Relaxed structures: Pb2InNbO6

In Pb2InNbO6, every In atom was replaced by Al, Sc, Ga or Tl. Each began in the structure of Pb2InNbO6, and the atoms and the lattice relaxed within its symmetry.

Pb2InNbO6 (Amm2), relaxed in PBEsol (Quantum ESPRESSO):
{"group": "Amm2", "cell": {"a": 8.089, "b": 5.899, "c": 6.005}, "sites": [["In", "2b", 0.5, 0, 0.5092], ["Nb", "2a", 0, 0, 0.4838], ["O", "4c", 0.2322, 0, 0.5658], ["O", "4d", 0, 0.246, 0.2918], ["O", "4e", 0.5, 0.2228, 0.7994], ["Pb", "4c", 0.2724, 0, 0.9536]]}

Pb2AlNbO6 (Amm2), relaxed in PBEsol (Quantum ESPRESSO):
{"group": "Amm2", "cell": {"a": 7.796, "b": 5.578, "c": 5.582}, "sites": [["Al", "2b", 0.5, 0, 0.5188], ["Nb", "2a", 0, 0, 0.5098], ["O", "4c", 0.2534, 0, 0.5287], ["O", "4d", 0, 0.2442, 0.782], ["O", "4e", 0.5, 0.2481, 0.7764], ["Pb", "4c", 0.2823, 0, 0.0056]]}

Pb2ScNbO6 (Amm2), held on the lattice of Pb2InNbO6, relaxed in PBEsol (Quantum ESPRESSO):
{"group": "Amm2", "cell": {"a": 8.089, "b": 5.899, "c": 6.004}, "sites": [["Nb", "2a", 0, 0, 0.4862], ["O", "4c", 0.2367, 0, 0.5605], ["O", "4d", 0, 0.2455, 0.2933], ["O", "4e", 0.5, 0.2321, 0.8002], ["Pb", "4c", 0.2759, 0, 0.9535], ["Sc", "2b", 0.5, 0, 0.5128]]}
